Monoclinic Be2Zn2S3Se from first principles

This crystal was built from Mg2Zn2S3Se (Pm; itself made from ZnS by substitution) by replacing Mg by Be.

We optimised the atoms and lattice with plane-wave r2SCAN in our DFT code, keeping the symmetry. We then ran the hybrid HSE06 (our DFT code) and the hybrid HISS+SOC (our DFT code) on the result. For comparison we relaxed it with PBEsol (our DFT code).

Computing times, on virtual CPUs of a shared AMD EPYC server
Method | k-points | One run
r2SCAN (our DFT code) | 4×7×4 | 43 s on 1 CPU
PBEsol (our DFT code) | 4×7×4 | 31 s on 1 CPU
r2SCAN+D4 (our DFT code) | 4×7×4 | 29 s on 1 CPU
HSE06 (our DFT code) | 2×4×2 | 41 s on 1 CPU
HISS+SOC (our DFT code) | 2×4×2 | 4 min on 1 CPU
One run is the wall time to compute the 8-atom cell from scratch, at fixed geometry with those k-points, plus any analysis of its bands, orbitals and charges, which differs between methods.

The formation energy's elemental references include the S8 molecule. HISS is a doubly range-separated hybrid on PBE, with exact exchange only at middle range.

Property | Method and value
Band gap (eV) | r2SCAN gives 3.05, HSE06 gives 3.67, PBEsol gives 2.47, HISS+SOC gives 4.06
Formation energy (eV/atom) | r2SCAN gives −1.008, PBEsol gives −0.862
Volume per atom (Å³) | r2SCAN gives 17.62, PBEsol gives 17.27
Mean static permittivity | r2SCAN gives 8.3, PBEsol gives 8.6
Bulk modulus (GPa) | PBEsol gives 82
Harmonic-mean electron mass (m_e) | r2SCAN gives 0.535, PBEsol gives 0.532
Harmonic-mean hole mass (m_e) | r2SCAN gives 0.52, PBEsol gives 0.48

In r2SCAN the gap is indirect; the valence edge is mainly Se p and S p. Local-orbital WC in the program GPAW disagrees on the harmonic-mean electron mass, giving 0.257 m_e. MS0 in the program VASP has no result, as its relaxation didn't settle in 14 steps.

At 0 K, r2SCAN finds no imaginary vibration at the zone centre.

The crystal is monoclinic (Pm). Its primitive cell in extended XYZ format, in Å:
8
Lattice="0 0.0075 5.9943 -3.6507 0 0 0 -6.4409 -0.0236" pbc="T T T"
Be -1.825 -1.169 5.967
Be 0 -2.118 2.985
S 0 -4.118 3.645
S -1.825 -1.213 3.808
S 0 -2.02 0.812
Zn 0 -4.153 5.945
Zn -1.825 -5.416 3.061
Se -1.825 -5.523 0.657